Relaxed structures: Ti3In

In Ti3In, every In atom was replaced by Al, Ga or Sn. Each began in the structure of Ti3In, and the atoms and the lattice relaxed within its symmetry.

Ti3In (I4/mmm), relaxed in SOGGA (VASP):
{"group": "I4/mmm", "cell": {"a": 4.013, "c": 8.616}, "sites": [["In", "2b", 0, 0, 0.5], ["Ti", "2a", 0, 0, 0], ["Ti", "4d", 0, 0.5, 0.25]]}

Ti3In (I4/mmm), relaxed in LDA (VASP):
{"group": "I4/mmm", "cell": {"a": 3.977, "c": 8.54}, "sites": [["In", "2b", 0, 0, 0.5], ["Ti", "2a", 0, 0, 0], ["Ti", "4d", 0, 0.5, 0.25]]}

Ti3In (I4/mmm), relaxed in r2SCAN+D3(BJ)-ATM (our DFT code):
{"group": "I4/mmm", "cell": {"a": 4.035, "c": 8.732}, "sites": [["In", "2b", 0, 0, 0.5], ["Ti", "2a", 0, 0, 0], ["Ti", "4d", 0, 0.5, 0.25]]}

Ti3In (I4/mmm), relaxed in HSE06 (our DFT code):
{"group": "I4/mmm", "cell": {"a": 4.031, "c": 8.805}, "sites": [["In", "2b", 0, 0, 0.5], ["Ti", "2a", 0, 0, 0], ["Ti", "4d", 0, 0.5, 0.25]]}

Ti3In (I4/mmm), relaxed in HISS (our DFT code):
{"group": "I4/mmm", "cell": {"a": 4.017, "c": 8.805}, "sites": [["In", "2b", 0, 0, 0.5], ["Ti", "2a", 0, 0, 0], ["Ti", "4d", 0, 0.5, 0.25]]}

Ti3Al (I4/mmm), relaxed in r2SCAN+D3(BJ)-ATM (our DFT code):
{"group": "I4/mmm", "cell": {"a": 3.942, "c": 8.453}, "sites": [["Al", "2b", 0, 0, 0.5], ["Ti", "2a", 0, 0, 0], ["Ti", "4d", 0, 0.5, 0.25]]}

Ti3Al (I4/mmm), relaxed in HISS (our DFT code):
{"group": "I4/mmm", "cell": {"a": 3.922, "c": 8.579}, "sites": [["Al", "2b", 0, 0, 0.5], ["Ti", "2a", 0, 0, 0], ["Ti", "4d", 0, 0.5, 0.25]]}

Ti3Ga (I4/mmm), relaxed in r2SCAN+D3(BJ)-ATM (our DFT code):
{"group": "I4/mmm", "cell": {"a": 3.882, "c": 8.504}, "sites": [["Ga", "2b", 0, 0, 0.5], ["Ti", "2a", 0, 0, 0], ["Ti", "4d", 0, 0.5, 0.25]]}

Ti3Ga (I4/mmm), relaxed in HSE06 (our DFT code):
{"group": "I4/mmm", "cell": {"a": 3.889, "c": 8.586}, "sites": [["Ga", "2b", 0, 0, 0.5], ["Ti", "2a", 0, 0, 0], ["Ti", "4d", 0, 0.5, 0.25]]}

Ti3Ga (I4/mmm), relaxed in HISS (our DFT code):
{"group": "I4/mmm", "cell": {"a": 3.872, "c": 8.592}, "sites": [["Ga", "2b", 0, 0, 0.5], ["Ti", "2a", 0, 0, 0], ["Ti", "4d", 0, 0.5, 0.25]]}

Ti3Sn (I4/mmm), relaxed in SOGGA (VASP):
{"group": "I4/mmm", "cell": {"a": 3.994, "c": 8.684}, "sites": [["Sn", "2b", 0, 0, 0.5], ["Ti", "2a", 0, 0, 0], ["Ti", "4d", 0, 0.5, 0.25]]}

Ti3Sn (I4/mmm), relaxed in LDA (VASP):
{"group": "I4/mmm", "cell": {"a": 3.964, "c": 8.646}, "sites": [["Sn", "2b", 0, 0, 0.5], ["Ti", "2a", 0, 0, 0], ["Ti", "4d", 0, 0.5, 0.25]]}

Ti3Sn (I4/mmm), relaxed in r2SCAN+D3(BJ)-ATM (our DFT code):
{"group": "I4/mmm", "cell": {"a": 4.023, "c": 8.757}, "sites": [["Sn", "2b", 0, 0, 0.5], ["Ti", "2a", 0, 0, 0], ["Ti", "4d", 0, 0.5, 0.25]]}

Ti3Sn (I4/mmm), relaxed in HISS (our DFT code):
{"group": "I4/mmm", "cell": {"a": 4.019, "c": 8.76}, "sites": [["Sn", "2b", 0, 0, 0.5], ["Ti", "2a", 0, 0, 0], ["Ti", "4d", 0, 0.5, 0.25]]}

Ti3Al (I4/mmm), held on the lattice of Ti3In, relaxed in r2SCAN (our DFT code):
{"group": "I4/mmm", "cell": {"a": 4.052, "c": 8.771}, "sites": [["Al", "2b", 0, 0, 0.5], ["Ti", "2a", 0, 0, 0], ["Ti", "4d", 0, 0.5, 0.25]]}

Ti3Al (I4/mmm), held on the lattice of Ti3In, relaxed in PBEsol (our DFT code):
{"group": "I4/mmm", "cell": {"a": 4.021, "c": 8.64}, "sites": [["Al", "2b", 0, 0, 0.5], ["Ti", "2a", 0, 0, 0], ["Ti", "4d", 0, 0.5, 0.25]]}

Ti3Al (I4/mmm), held on the lattice of Ti3In, relaxed in LDA (VASP):
{"group": "I4/mmm", "cell": {"a": 3.977, "c": 8.54}, "sites": [["Al", "2b", 0, 0, 0.5], ["Ti", "2a", 0, 0, 0], ["Ti", "4d", 0, 0.5, 0.25]]}

Ti3Al (I4/mmm), held on the lattice of Ti3In, relaxed in r2SCAN+D3(BJ)-ATM (our DFT code):
{"group": "I4/mmm", "cell": {"a": 4.035, "c": 8.732}, "sites": [["Al", "2b", 0, 0, 0.5], ["Ti", "2a", 0, 0, 0], ["Ti", "4d", 0, 0.5, 0.25]]}

Ti3Al (I4/mmm), held on the lattice of Ti3In, relaxed in HSE06 (our DFT code):
{"group": "I4/mmm", "cell": {"a": 4.031, "c": 8.805}, "sites": [["Al", "2b", 0, 0, 0.5], ["Ti", "2a", 0, 0, 0], ["Ti", "4d", 0, 0.5, 0.25]]}

Ti3Al (I4/mmm), held on the lattice of Ti3In, relaxed in HISS (our DFT code):
{"group": "I4/mmm", "cell": {"a": 4.017, "c": 8.805}, "sites": [["Al", "2b", 0, 0, 0.5], ["Ti", "2a", 0, 0, 0], ["Ti", "4d", 0, 0.5, 0.25]]}
